Relaxed structures: NaSbO3

Biaxial strain was applied to NaSbO3 in the (0001) plane. Positive strain is tensile. The atoms and the rest of the lattice relaxed, so that the only stress is the imposed one.

NaSbO3 (R-3), relaxed in LDA (CP2K):
{"group": "R-3", "cell": {"a": 5.331, "c": 15.562}, "sites": [["Na", "6c", 0, 0, 0.3609], ["O", "18f", 0.0127, 0.6243, 0.4271], ["Sb", "6c", 0, 0, 0.1592]]}

NaSbO3 (R-3), -1% biaxial strain in the (0001) plane, relaxed in PBEsol (VASP):
{"group": "R-3", "cell": {"a": 5.282, "c": 16.12}, "sites": [["Na", "6c", 0, 0, 0.3599], ["O", "18f", 0.0106, 0.6238, 0.4293], ["Sb", "6c", 0, 0, 0.161]]}

NaSbO3 (R-3), -1% biaxial strain in the (0001) plane, relaxed in r2SCAN (VASP):
{"group": "R-3", "cell": {"a": 5.256, "c": 15.95}, "sites": [["Na", "6c", 0, 0, 0.3588], ["O", "18f", 0.0106, 0.3856, 0.4294], ["Sb", "6c", 0, 0, 0.1607]]}

NaSbO3 (R-3), -1% biaxial strain in the (0001) plane, relaxed in LDA (CP2K):
{"group": "R-3", "cell": {"a": 5.277, "c": 15.67}, "sites": [["Na", "6c", 0, 0, 0.3592], ["O", "18f", 0.0129, 0.6264, 0.4274], ["Sb", "6c", 0, 0, 0.1593]]}

NaSbO3 (R-3), -0.5% biaxial strain in the (0001) plane, relaxed in PBEsol (VASP):
{"group": "R-3", "cell": {"a": 5.308, "c": 16.07}, "sites": [["Na", "6c", 0, 0, 0.3606], ["O", "18f", 0.0105, 0.6226, 0.4293], ["Sb", "6c", 0, 0, 0.1609]]}

NaSbO3 (R-3), -0.5% biaxial strain in the (0001) plane, relaxed in r2SCAN (VASP):
{"group": "R-3", "cell": {"a": 5.283, "c": 15.911}, "sites": [["Na", "6c", 0, 0, 0.3591], ["O", "18f", 0.0106, 0.6239, 0.4294], ["Sb", "6c", 0, 0, 0.1607]]}

NaSbO3 (R-3), -0.5% biaxial strain in the (0001) plane, relaxed in LDA (CP2K):
{"group": "R-3", "cell": {"a": 5.304, "c": 15.614}, "sites": [["Na", "6c", 0, 0, 0.3604], ["O", "18f", 0.0128, 0.3876, 0.4272], ["Sb", "6c", 0, 0, 0.1593]]}

NaSbO3 (R-3), +0.5% biaxial strain in the (0001) plane, relaxed in PBEsol (VASP):
{"group": "R-3", "cell": {"a": 5.362, "c": 15.973}, "sites": [["Na", "6c", 0, 0, 0.3621], ["O", "18f", 0.0105, 0.39, 0.4291], ["Sb", "6c", 0, 0, 0.1609]]}

NaSbO3 (R-3), +0.5% biaxial strain in the (0001) plane, relaxed in r2SCAN (VASP):
{"group": "R-3", "cell": {"a": 5.336, "c": 15.815}, "sites": [["Na", "6c", 0, 0, 0.36], ["O", "18f", 0.0105, 0.622, 0.4292], ["Sb", "6c", 0, 0, 0.1605]]}

NaSbO3 (R-3), +0.5% biaxial strain in the (0001) plane, relaxed in LDA (CP2K):
{"group": "R-3", "cell": {"a": 5.357, "c": 15.513}, "sites": [["Na", "6c", 0, 0, 0.3614], ["O", "18f", 0.0127, 0.6234, 0.427], ["Sb", "6c", 0, 0, 0.1592]]}

NaSbO3 (R-3), +1% biaxial strain in the (0001) plane, relaxed in PBEsol (VASP):
{"group": "R-3", "cell": {"a": 5.388, "c": 15.925}, "sites": [["Na", "6c", 0, 0, 0.3628], ["O", "18f", 0.0104, 0.3909, 0.429], ["Sb", "6c", 0, 0, 0.1609]]}

NaSbO3 (R-3), +1% biaxial strain in the (0001) plane, relaxed in r2SCAN (VASP):
{"group": "R-3", "cell": {"a": 5.362, "c": 15.771}, "sites": [["Na", "6c", 0, 0, 0.3621], ["O", "18f", 0.0104, 0.3898, 0.4292], ["Sb", "6c", 0, 0, 0.1607]]}

NaSbO3 (R-3), +1% biaxial strain in the (0001) plane, relaxed in LDA (CP2K):
{"group": "R-3", "cell": {"a": 5.384, "c": 15.461}, "sites": [["Na", "6c", 0, 0, 0.3623], ["O", "18f", 0.0126, 0.6225, 0.4269], ["Sb", "6c", 0, 0, 0.1592]]}

NaSbO3 (R-3), +1% biaxial strain in the (0001) plane, other dimensions held, relaxed in PBEsol (VASP):
{"group": "R-3", "cell": {"a": 5.388, "c": 16.021}, "sites": [["Na", "6c", 0, 0, 0.3628], ["O", "18f", 0.0103, 0.3909, 0.4294], ["Sb", "6c", 0, 0, 0.161]]}

NaSbO3 (R-3), +1% biaxial strain in the (0001) plane, other dimensions held, relaxed in r2SCAN (VASP):
{"group": "R-3", "cell": {"a": 5.362, "c": 15.871}, "sites": [["Na", "6c", 0, 0, 0.3622], ["O", "18f", 0.0101, 0.3897, 0.4295], ["Sb", "6c", 0, 0, 0.1609]]}

NaSbO3 (R-3), +1% biaxial strain in the (0001) plane, other dimensions held, relaxed in LDA (CP2K):
{"group": "R-3", "cell": {"a": 5.384, "c": 15.565}, "sites": [["Na", "6c", 0, 0, 0.3621], ["O", "18f", 0.0125, 0.6224, 0.4273], ["Sb", "6c", 0, 0, 0.1594]]}
